Relaxed structures: Y2Al3Si2

In Y2Al3Si2, one Y atom in 8 was replaced by Zr, Hf or Ta. All runs used one cell of 28 atoms, in which the atoms and the lattice relaxed.

Y2Al3Si2 (C2/m), relaxed in HISS:
{"group": "C2/m", "cell": {"a": 10.149, "b": 4.029, "c": 6.59, "beta": 101.35}, "sites": [["Al", "2a", 0, 0, 0], ["Al", "4i", 0.194, 0.5, 0.8669], ["Si", "4i", 0.0919, 0, 0.6409], ["Y", "4i", 0.1202, 0.5, 0.3231]]}

Zr substituting for Y in Y2Al3Si2 (C2/m), 1 in 8, relaxed in r2SCAN:
28
Lattice="1.2688 4.0165 -6.4591 1.2688 -4.0165 -6.4591 -10.0891 0 -0.0284" pbc="T T T"
Al -4.637 0 -12.125
Y -1.721 0 -10.859
Si 1.161 0 -10.595
Si -2.412 -1.975 -8.779
Si -7.36 0 -8.813
Si -2.412 1.975 -8.779
Y 0.471 -2 -8.541
Zr -4.562 0 -8.479
Y 0.471 2 -8.541
Al -6.675 -1.993 -7.358
Al -6.675 1.993 -7.358
Al -1.665 0 -7.31
Al -3.803 -1.993 -6.478
Al -8.783 0 -6.494
Al -3.803 1.993 -6.478
Al -0.851 -2.01 -5.615
Al -5.89 0 -5.631
Al -0.851 2.01 -5.615
Y -8.008 -2.015 -4.415
Y -2.99 0 -4.38
Y -8.008 2.015 -4.415
Si -0.116 0 -4.154
Si -5.185 -2.048 -4.133
Si -5.185 2.048 -4.133
Si -8.699 0 -2.347
Y -5.842 0 -2.097
Al -2.947 0 -0.866
Al -0.015 0 -0.001

Zr substituting for Y in Y2Al3Si2 (C2/m), 1 in 8, relaxed in PBEsol:
28
Lattice="1.245 3.9937 -6.4127 1.245 -3.9937 -6.4127 -10.0196 0 -0.0518" pbc="T T T"
Al -4.646 0 -12.045
Y -1.741 0 -10.788
Si 1.116 0 -10.515
Si -7.321 0 -8.78
Si -2.403 -1.964 -8.732
Si -2.403 1.964 -8.732
Y 0.455 -1.99 -8.487
Y 0.455 1.99 -8.487
Zr -4.543 0 -8.445
Al -6.635 -1.981 -7.333
Al -1.654 0 -7.272
Al -6.635 1.981 -7.333
Al -8.74 0 -6.473
Al -3.789 -1.982 -6.442
Al -3.789 1.982 -6.442
Al -0.87 -1.999 -5.57
Al -5.874 0 -5.593
Al -0.87 1.999 -5.57
Y -7.972 -2.002 -4.402
Y -2.987 0 -4.352
Y -7.972 2.002 -4.402
Si -5.171 -2.038 -4.109
Si -0.137 0 -4.119
Si -5.171 2.038 -4.109
Si -8.633 0 -2.359
Y -5.8 0 -2.099
Al -2.916 0 -0.876
Al -0.014 0 -0.002

Zr substituting for Y in Y2Al3Si2 (C2/m), 1 in 8, relaxed in HISS:
28
Lattice="1.2667 4.0024 -6.4389 1.2667 -4.0024 -6.4389 -10.062 0 -0.0264" pbc="T T T"
Al -4.627 0 -12.079
Y -1.713 0 -10.817
Si 1.163 0 -10.557
Si -2.406 -1.968 -8.754
Si -7.342 0 -8.787
Si -2.406 1.968 -8.754
Y 0.471 -1.994 -8.52
Zr -4.551 0 -8.461
Y 0.471 1.994 -8.52
Al -6.653 -1.985 -7.343
Al -1.652 0 -7.293
Al -6.653 1.985 -7.343
Al -3.791 -1.988 -6.456
Al -8.753 0 -6.472
Al -3.791 1.988 -6.456
Al -0.849 -2.002 -5.589
Al -5.878 0 -5.605
Al -0.849 2.002 -5.589
Y -7.984 -2.008 -4.393
Y -2.98 0 -4.361
Y -7.984 2.008 -4.393
Si -5.167 -2.04 -4.116
Si -0.11 0 -4.138
Si -5.167 2.04 -4.116
Si -8.679 0 -2.34
Y -5.827 0 -2.095
Al -2.941 0 -0.87
Al -0.019 0 0

Zr substituting for Y in Y2Al3Si2 (C2/m), 1 in 8, relaxed in HSE06:
28
Lattice="1.2661 4.0108 -6.4551 1.2661 -4.0108 -6.4551 -10.0824 0 -0.0313" pbc="T T T"
Al -4.645 0 -12.114
Y -1.724 0 -10.851
Si 1.154 0 -10.582
Si -2.41 -1.971 -8.78
Si -7.355 0 -8.816
Si -2.41 1.971 -8.78
Y 0.469 -1.998 -8.54
Zr -4.561 0 -8.481
Y 0.469 1.998 -8.54
Al -6.667 -1.989 -7.366
Al -6.667 1.989 -7.366
Al -1.656 0 -7.312
Al -3.801 -1.991 -6.475
Al -8.775 0 -6.494
Al -3.801 1.991 -6.475
Al -0.857 -2.007 -5.604
Al -5.895 0 -5.621
Al -0.857 2.007 -5.604
Y -8.005 -2.012 -4.412
Y -2.99 0 -4.375
Y -8.005 2.012 -4.412
Si -5.186 -2.046 -4.127
Si -0.118 0 -4.147
Si -5.186 2.046 -4.127
Si -8.692 0 -2.353
Y -5.838 0 -2.1
Al -2.943 0 -0.874
Al -0.019 0 0

Hf substituting for Y in Y2Al3Si2 (C2/m), 1 in 8, relaxed in r2SCAN:
28
Lattice="1.2634 4.0122 -6.4545 1.2634 -4.0122 -6.4545 -10.0731 0 -0.0338" pbc="T T T"
Al -4.638 0 -12.129
Y -1.726 0 -10.859
Si 1.156 0 -10.588
Si -2.418 -1.963 -8.771
Si -7.337 0 -8.814
Si -2.418 1.963 -8.771
Y 0.467 -1.996 -8.536
Hf -4.559 0 -8.478
Y 0.467 1.996 -8.536
Al -6.66 -1.987 -7.362
Al -6.66 1.987 -7.362
Al -1.673 0 -7.3
Al -3.806 -1.983 -6.478
Al -8.764 0 -6.496
Al -3.806 1.983 -6.478
Al -0.853 -2.007 -5.612
Al -5.884 0 -5.633
Al -0.853 2.007 -5.612
Y -7.996 -2.013 -4.418
Y -2.992 0 -4.37
Y -7.996 2.013 -4.418
Si -0.118 0 -4.153
Si -5.185 -2.056 -4.126
Si -5.185 2.056 -4.126
Si -8.685 0 -2.351
Y -5.833 0 -2.096
Al -2.943 0 -0.866
Al -0.015 0 -0.002

Hf substituting for Y in Y2Al3Si2 (C2/m), 1 in 8, relaxed in PBEsol:
28
Lattice="1.2403 3.9902 -6.4092 1.2403 -3.9902 -6.4092 -10.0066 0 -0.0565" pbc="T T T"
Al -4.647 0 -12.049
Y -1.745 0 -10.789
Si 1.111 0 -10.51
Si -7.304 0 -8.783
Si -2.408 -1.954 -8.727
Si -2.408 1.954 -8.727
Y 0.452 -1.986 -8.482
Y 0.452 1.986 -8.482
Hf -4.543 0 -8.447
Al -6.624 -1.977 -7.336
Al -1.66 0 -7.264
Al -6.624 1.977 -7.336
Al -8.726 0 -6.474
Al -3.791 -1.972 -6.442
Al -3.791 1.972 -6.442
Al -0.872 -1.998 -5.568
Al -5.869 0 -5.594
Al -0.872 1.998 -5.568
Y -7.962 -2.001 -4.405
Y -7.962 2.001 -4.405
Y -2.988 0 -4.342
Si -5.172 -2.045 -4.104
Si -0.138 0 -4.118
Si -5.172 2.045 -4.104
Si -8.621 0 -2.363
Y -5.792 0 -2.098
Al -2.913 0 -0.877
Al -0.013 0 -0.003

Hf substituting for Y in Y2Al3Si2 (C2/m), 1 in 8, relaxed in HISS:
28
Lattice="1.2629 3.9993 -6.4355 1.2629 -3.9993 -6.4355 -10.0503 0 -0.0299" pbc="T T T"
Al -4.628 0 -12.081
Y -1.716 0 -10.817
Si 1.16 0 -10.552
Si -7.325 0 -8.787
Si -2.41 -1.959 -8.749
Si -2.41 1.959 -8.749
Y 0.468 -1.991 -8.516
Hf -4.55 0 -8.462
Y 0.468 1.991 -8.516
Al -6.642 -1.981 -7.344
Al -1.657 0 -7.286
Al -6.642 1.981 -7.344
Al -3.792 -1.981 -6.456
Al -8.74 0 -6.472
Al -3.792 1.981 -6.456
Al -0.85 -2.001 -5.587
Al -5.875 0 -5.606
Al -0.85 2.001 -5.587
Y -7.975 -2.007 -4.396
Y -2.982 0 -4.352
Y -7.975 2.007 -4.396
Si -5.168 -2.046 -4.111
Si -0.112 0 -4.137
Si -5.168 2.046 -4.111
Si -8.668 0 -2.343
Y -5.821 0 -2.094
Al -2.937 0 -0.869
Al -0.018 0 0

Hf substituting for Y in Y2Al3Si2 (C2/m), 1 in 8, relaxed in HSE06:
28
Lattice="1.2625 4.0079 -6.4523 1.2625 -4.0079 -6.4523 -10.0718 0 -0.0349" pbc="T T T"
Al -4.645 0 -12.118
Y -1.727 0 -10.852
Si 1.151 0 -10.578
Si -2.414 -1.963 -8.776
Si -7.34 0 -8.817
Si -2.414 1.963 -8.776
Y 0.467 -1.995 -8.536
Hf -4.561 0 -8.484
Y 0.467 1.995 -8.536
Al -6.658 -1.986 -7.367
Al -6.658 1.986 -7.367
Al -1.661 0 -7.305
Al -3.802 -1.984 -6.475
Al -8.763 0 -6.494
Al -3.802 1.984 -6.475
Al -0.858 -2.006 -5.603
Al -5.892 0 -5.622
Al -0.858 2.006 -5.603
Y -7.997 -2.011 -4.415
Y -2.992 0 -4.367
Y -7.997 2.011 -4.415
Si -5.186 -2.051 -4.122
Si -0.12 0 -4.146
Si -5.186 2.051 -4.122
Si -8.682 0 -2.357
Y -5.832 0 -2.099
Al -2.94 0 -0.873
Al -0.018 0 -0.001

Ta substituting for Y in Y2Al3Si2 (C2/m), 1 in 8, relaxed in r2SCAN:
28
Lattice="1.2344 3.997 -6.4489 1.2344 -3.997 -6.4489 -10.0079 0 -0.0665" pbc="T T T"
Al -4.642 0 -12.189
Y -1.764 0 -10.866
Si 1.122 0 -10.576
Si -2.451 -1.932 -8.771
Si -7.263 0 -8.836
Si -2.451 1.932 -8.771
Y 0.439 -1.982 -8.538
Y 0.439 1.982 -8.538
Ta -4.543 0 -8.396
Al -6.626 -1.971 -7.398
Al -6.626 1.971 -7.398
Al -1.694 0 -7.287
Al -3.817 -1.971 -6.494
Al -8.713 0 -6.529
Al -3.817 1.971 -6.494
Al -5.86 0 -5.657
Al -0.862 -2.004 -5.613
Al -0.862 2.004 -5.613
Y -7.953 -2.009 -4.449
Y -2.997 0 -4.375
Y -7.953 2.009 -4.449
Si -0.132 0 -4.16
Si -5.18 -2.078 -4.131
Si -5.18 2.078 -4.131
Si -8.631 0 -2.386
Y -5.798 0 -2.122
Al -2.945 0 -0.878
Al -0.021 0 -0.003

Ta substituting for Y in Y2Al3Si2 (C2/m), 1 in 8, relaxed in PBEsol:
28
Lattice="1.2116 3.974 -6.4036 1.2116 -3.974 -6.4036 -9.9486 0 -0.0899" pbc="T T T"
Al -4.655 0 -12.111
Y -1.784 0 -10.797
Si 1.077 0 -10.498
Si -7.239 0 -8.81
Si -2.442 -1.922 -8.726
Si -2.442 1.922 -8.726
Y 0.422 -1.972 -8.483
Y 0.422 1.972 -8.483
Ta -4.53 0 -8.384
Al -6.595 -1.959 -7.374
Al -6.595 1.959 -7.374
Al -1.681 0 -7.25
Al -3.805 -1.958 -6.457
Al -8.68 0 -6.509
Al -3.805 1.958 -6.457
Al -0.883 -1.994 -5.569
Al -5.852 0 -5.61
Al -0.883 1.994 -5.569
Y -7.926 -1.996 -4.439
Y -7.926 1.996 -4.439
Y -2.995 0 -4.342
Si -5.171 -2.07 -4.105
Si -0.152 0 -4.125
Si -5.171 2.07 -4.105
Si -8.575 0 -2.399
Y -5.763 0 -2.122
Al -2.919 0 -0.888
Al -0.022 0 -0.005

Ta substituting for Y in Y2Al3Si2 (C2/m), 1 in 8, relaxed in HISS:
28
Lattice="1.2346 3.9825 -6.4273 1.2346 -3.9825 -6.4273 -9.9803 0 -0.0606" pbc="T T T"
Al -4.629 0 -12.137
Y -1.754 0 -10.822
Si 1.126 0 -10.534
Si -7.241 0 -8.804
Si -2.439 -1.925 -8.744
Si -2.439 1.925 -8.744
Y 0.442 -1.977 -8.513
Y 0.442 1.977 -8.513
Ta -4.529 0 -8.376
Al -6.6 -1.964 -7.38
Al -6.6 1.964 -7.38
Al -1.675 0 -7.269
Al -3.801 -1.967 -6.47
Al -8.68 0 -6.501
Al -3.801 1.967 -6.47
Al -0.858 -1.995 -5.583
Al -5.85 0 -5.625
Al -0.858 1.995 -5.583
Y -7.928 -2.002 -4.424
Y -2.986 0 -4.357
Y -7.928 2.002 -4.424
Si -5.161 -2.069 -4.111
Si -0.127 0 -4.142
Si -5.161 2.069 -4.111
Si -8.607 0 -2.375
Y -5.781 0 -2.116
Al -2.942 0 -0.88
Al -0.026 0 0

Ta substituting for Y in Y2Al3Si2 (C2/m), 1 in 8, relaxed in HSE06:
28
Lattice="1.2343 3.9908 -6.4453 1.2343 -3.9908 -6.4453 -10.0033 0 -0.0656" pbc="T T T"
Al -4.647 0 -12.176
Y -1.765 0 -10.859
Si 1.117 0 -10.562
Si -2.444 -1.929 -8.772
Si -7.258 0 -8.837
Si -2.444 1.929 -8.772
Y 0.44 -1.981 -8.535
Y 0.44 1.981 -8.535
Ta -4.541 0 -8.397
Al -6.617 -1.967 -7.404
Al -6.617 1.967 -7.404
Al -1.679 0 -7.289
Al -3.811 -1.97 -6.49
Al -8.706 0 -6.525
Al -3.811 1.97 -6.49
Al -0.866 -2.001 -5.6
Al -5.868 0 -5.641
Al -0.866 2.001 -5.6
Y -7.951 -2.006 -4.444
Y -2.996 0 -4.372
Y -7.951 2.006 -4.444
Si -0.135 0 -4.152
Si -5.181 -2.076 -4.122
Si -5.181 2.076 -4.122
Si -8.623 0 -2.389
Y -5.794 0 -2.121
Al -2.944 0 -0.885
Al -0.026 0 -0.001
